Relaxed structures: NaBi3

One point defect at a time was put into NaBi3: Na vacancy; Bi-on-Na antisite; Bi vacancy. The perfect cell has 24 atoms. Its lattice was held, and the atoms relaxed.

A neutral Na vacancy in NaBi3 (P63/mmc), 24-atom cell, relaxed in PBEsol (Quantum ESPRESSO):
{"group": "R32", "cell": {"a": 12.044, "c": 16.775}, "sites": [["Bi", "9d", 0, 0.1699, 0], ["Bi", "9e", 0, 0.4951, 0.5], ["Bi", "18f", 0.0001, 0.1662, 0.6643], ["Bi", "18f", 0.0044, 0.4998, 0.1662], ["Na", "6c", 0, 0, 0.1667], ["Na", "9d", 0, 0.6671, 0]]}

A neutral Bi-on-Na antisite in NaBi3 (P63/mmc), 24-atom cell, relaxed in PBEsol (Quantum ESPRESSO):
{"group": "R32", "cell": {"a": 12.044, "c": 16.775}, "sites": [["Bi", "3b", 0, 0, 0.5], ["Bi", "9d", 0, 0.1683, 0], ["Bi", "9e", 0, 0.5022, 0.5], ["Bi", "18f", 0.0015, 0.1626, 0.3295], ["Bi", "18f", 0.0036, 0.4988, 0.8347], ["Na", "6c", 0, 0, 0.1628], ["Na", "9d", 0, 0.6675, 0]]}

A neutral Bi vacancy in NaBi3 (P63/mmc), 24-atom cell, relaxed in PBEsol (Quantum ESPRESSO):
23
Lattice="6.9536 0 5.5918 -3.4768 6.022 5.5918 -3.4768 -6.022 5.5918" pbc="T T T"
Bi 0.006 -1.999 4.164
Bi 1.734 0.995 4.223
Bi -1.831 1.057 4.194
Bi 0.039 1.981 6.919
Bi -1.629 4.907 6.92
Bi -3.378 -4.172 7.009
Na 0.038 -4.037 6.99
Bi -1.553 -1.011 6.97
Na -3.559 1.846 6.968
Na 3.576 2.159 7.012
Bi 1.89 -1.042 7.06
Bi 5.257 -1.024 7.061
Na -3.617 -1.933 9.504
Bi -1.768 1.002 9.731
Bi 1.725 -4.992 9.84
Bi -0.077 -1.953 9.79
Bi -5.301 1.043 9.782
Bi 1.675 1.034 9.755
Na 0.005 4.012 9.786
Bi 3.419 4.054 9.817
Na 3.342 -1.923 10.067
Bi -1.713 -0.984 12.52
Bi -0.004 1.976 12.643
